Relaxed structures: CdSe

The amount of Nb in CdSe was varied, by putting it in place of one Cd atom in cells of 36, 16 and 8 atoms. In each cell the atoms and the lattice relaxed.

Nb substituting for Cd in CdSe (P63mc), 5.56% Nb, spin-polarized, relaxed in r2SCAN (VASP):
{"group": "R3m", "cell": {"a": 13.061, "c": 21.214}, "sites": [["Cd", "3a", 0, 0, 0.4423], ["Cd", "3a", 0, 0, 0.7778], ["Cd", "9b", 0.1097, 0.5549, 0.9439], ["Cd", "9b", 0.1106, 0.2212, 0.6106], ["Cd", "9b", 0.1106, 0.2212, 0.9458], ["Cd", "18c", 0.0028, 0.3347, 0.444], ["Nb", "3a", 0, 0, 0.1156], ["Se", "3a", 0, 0, 0.3165], ["Se", "3a", 0, 0, 0.6526], ["Se", "3a", 0, 0, 0.9933], ["Se", "9b", 0.1093, 0.2187, 0.15], ["Se", "9b", 0.1104, 0.2209, 0.4851], ["Se", "9b", 0.1108, 0.2217, 0.8201], ["Se", "18c", 0.0002, 0.3329, 0.6518]]}

Nb substituting for Cd in CdSe (P63mc), 5.56% Nb, spin-polarized, relaxed in PBEsol (VASP) (doubtful):
{"group": "R3m", "cell": {"a": 12.947, "c": 21.12}, "sites": [["Cd", "3a", 0, 0, 0.4426], ["Cd", "3a", 0, 0, 0.7775], ["Cd", "9b", 0.1105, 0.2209, 0.6105], ["Cd", "9b", 0.1106, 0.5553, 0.9439], ["Cd", "9b", 0.111, 0.2221, 0.9455], ["Cd", "18c", 0.0034, 0.3351, 0.4436], ["Nb", "3a", 0, 0, 0.1146], ["Se", "3a", 0, 0, 0.3173], ["Se", "3a", 0, 0, 0.6528], ["Se", "3a", 0, 0, 0.9945], ["Se", "9b", 0.1074, 0.2147, 0.1498], ["Se", "9b", 0.1105, 0.221, 0.4855], ["Se", "9b", 0.1108, 0.2216, 0.8204], ["Se", "18c", 0, 0.3327, 0.6518]]}

Nb substituting for Cd in CdSe (P63mc), 5.56% Nb, spin-polarized, relaxed in GAM (VASP) (doubtful):
{"group": "R3m", "cell": {"a": 13.424, "c": 21.967}, "sites": [["Cd", "3a", 0, 0, 0.1107], ["Cd", "3a", 0, 0, 0.444], ["Cd", "9b", 0.1092, 0.5546, 0.2788], ["Cd", "9b", 0.1104, 0.2208, 0.2769], ["Cd", "9b", 0.1105, 0.2211, 0.9445], ["Cd", "18c", 0.0032, 0.3357, 0.1101], ["Nb", "3a", 0, 0, 0.7792], ["Se", "3a", 0, 0, 0.3195], ["Se", "3a", 0, 0, 0.6612], ["Se", "3a", 0, 0, 0.9857], ["Se", "9b", 0.1051, 0.2102, 0.8162], ["Se", "9b", 0.1106, 0.2212, 0.4872], ["Se", "9b", 0.1109, 0.2218, 0.1522], ["Se", "18c", 0.0012, 0.334, 0.9852]]}

Nb substituting for Cd in CdSe (P63mc), 12.5% Nb, spin-polarized, relaxed in r2SCAN (VASP):
16
Lattice="-4.3699 0.0071 -7.0456 4.3699 0.0071 -7.0456 4.3699 -7.5571 0.0074" pbc="T T T"
Se 4.37 -5.03 -11.612
Se 2.174 -1.246 -11.404
Cd 2.215 -6.275 -10.58
Cd 0 -2.494 -10.528
Se 2.164 -6.262 -7.876
Se 6.576 -6.262 -7.876
Se 4.37 -2.525 -7.938
Se 0 -2.566 -7.833
Nb 0 -5.054 -7.163
Cd 4.37 -5.004 -6.98
Cd -2.215 -1.263 -7.022
Cd 2.215 -1.263 -7.022
Se 2.196 -1.253 -4.359
Se 4.37 -5.028 -4.325
Cd 0 -2.531 -3.563
Cd 2.155 -6.283 -3.534

Nb substituting for Cd in CdSe (P63mc), 12.5% Nb, spin-polarized, relaxed in PBEsol (VASP):
16
Lattice="-4.3233 0.0137 -7.0121 4.3233 0.0137 -7.0121 4.3233 -7.4871 0.0145" pbc="T T T"
Se 4.323 -4.973 -11.563
Se 2.152 -1.219 -11.352
Cd 2.184 -6.202 -10.513
Cd 0 -2.462 -10.478
Se 4.323 -2.499 -7.909
Se 2.114 -6.19 -7.828
Se 6.533 -6.19 -7.828
Se 0 -2.559 -7.801
Nb 0 -4.995 -7.099
Cd 4.323 -4.955 -6.951
Cd -2.192 -1.248 -6.982
Cd 2.192 -1.248 -6.982
Se 4.323 -4.974 -4.317
Se 2.171 -1.233 -4.34
Cd 2.139 -6.215 -3.501
Cd 0 -2.502 -3.543

Nb substituting for Cd in CdSe (P63mc), 12.5% Nb, spin-polarized, relaxed in GAM (VASP):
16
Lattice="-4.4811 0.0074 -7.3144 4.4811 0.0074 -7.3144 4.4811 -7.7527 0.0078" pbc="T T T"
Se 4.481 -5.157 -12.046
Se 2.226 -1.277 -11.846
Cd 2.234 -6.439 -10.981
Cd 0 -2.582 -10.939
Se 4.481 -2.582 -8.251
Se 2.145 -6.392 -8.174
Se 6.818 -6.392 -8.174
Se 0 -2.704 -8.142
Nb 0 -5.176 -7.343
Cd 4.481 -5.136 -7.294
Cd -2.268 -1.301 -7.275
Cd 2.268 -1.301 -7.275
Se 4.481 -5.156 -4.561
Se 2.255 -1.284 -4.532
Cd 2.247 -6.446 -3.666
Cd 0 -2.57 -3.679

Nb substituting for Cd in CdSe (P63mc), 25% Nb, spin-polarized, relaxed in r2SCAN (VASP):
8
Lattice="4.3341 0 0 -2.1671 3.7535 0 0 0 13.9739" pbc="T T T"
Se 0 2.502 2.512
Cd 2.167 1.251 3.443
Se 2.167 1.251 6.114
Cd 0 2.502 6.993
Se 0 2.502 9.683
Cd 2.167 1.251 10.537
Se 2.167 1.251 13.254
Nb 0 2.502 13.891

Nb substituting for Cd in CdSe (P63mc), 25% Nb, spin-polarized, relaxed in PBEsol (VASP):
8
Lattice="4.299 0 0 -2.1495 3.7231 0 0 0 13.7858" pbc="T T T"
Se 0 2.482 2.443
Cd 2.15 1.241 3.381
Se 2.15 1.241 6.025
Cd 0 2.482 6.903
Se 0 2.482 9.568
Cd 2.15 1.241 10.426
Se 2.15 1.241 13.118
Nb 0 2.482 13.668

Nb substituting for Cd in CdSe (P63mc), 25% Nb, spin-polarized, relaxed in AM05 (Quantum ESPRESSO):
8
Lattice="4.3088 0 0 -2.1544 3.7315 0 0 0 13.8653" pbc="T T T"
Se 0 2.488 2.453
Cd 2.154 1.244 3.402
Se 2.154 1.244 6.057
Cd 0 2.488 6.944
Se 0 2.488 9.621
Cd 2.154 1.244 10.485
Se 2.154 1.244 13.193
Nb 0 2.488 13.756

Nb substituting for Cd in CdSe (P63mc), 25% Nb, spin-polarized, relaxed in GAM (VASP):
8
Lattice="4.4493 0 0 -2.2246 3.8532 0 0 0 14.5613" pbc="T T T"
Se 0 2.569 2.608
Cd 2.225 1.284 3.621
Se 2.225 1.284 6.356
Cd 0 2.569 7.286
Se 0 2.569 10.071
Cd 2.225 1.284 10.932
Se 2.225 1.284 13.802
Nb 0 2.569 14.544
